Relaxed structures: CdS

The crystal structure of CdS was changed from zinc blende to P3121, wurtzite, NiAs type or rocksalt. The composition was held, and the atoms and the lattice relaxed within each structure's symmetry.

CdS (P3121), relaxed in PBEsol:
{"group": "P3_121", "cell": {"a": 4.01, "c": 9.418}, "sites": [["Cd", "3a", 0, 0.5089, "2/3"], ["S", "3b", 0, 0.5044, "1/6"]]}
